Relaxed structures: Sr2TiSnO6

In Sr2TiSnO6, one Sn atom in 4 was replaced by Ga or Sb. All runs used one cell of 40 atoms, in which the atoms and the lattice relaxed.

Ga substituting for Sn in Sr2TiSnO6 (I4/m), 1 in 4, spin-polarized, relaxed in PBE (VASP):
{"group": "I4/m", "cell": {"a": 7.983, "c": 16.118}, "sites": [["Ga", "2b", 0, 0, 0.5], ["O", "4e", 0, 0, 0.1283], ["O", "4e", 0, 0, 0.3735], ["O", "8g", 0, 0.5, 0.1219], ["O", "8h", 0.0216, 0.7471, 0.5], ["O", "8h", 0.0257, 0.7438, 0], ["O", "16i", 0.0432, 0.2439, 0.251], ["Sn", "2a", 0, 0, 0], ["Sn", "4d", 0, 0.5, 0.25], ["Sr", "16i", 0.2449, 0.7544, 0.378], ["Ti", "4c", 0, 0.5, 0], ["Ti", "4e", 0, 0, 0.2514]]}

Sb substituting for Sn in Sr2TiSnO6 (I4/m), 1 in 4, spin-polarized, relaxed in PBE (VASP):
{"group": "I4/m", "cell": {"a": 8.011, "c": 16.289}, "sites": [["O", "4e", 0, 0, 0.128], ["O", "4e", 0, 0, 0.3709], ["O", "8g", 0, 0.5, 0.122], ["O", "8h", 0.0465, 0.7437, 0], ["O", "8h", 0.0483, 0.7429, 0.5], ["O", "16i", 0.0404, 0.2437, 0.2498], ["Sb", "2b", 0, 0, 0.5], ["Sn", "2a", 0, 0, 0], ["Sn", "4d", 0, 0.5, 0.25], ["Sr", "16i", 0.2486, 0.7508, 0.1258], ["Ti", "4c", 0, 0.5, 0], ["Ti", "4e", 0, 0, 0.2494]]}
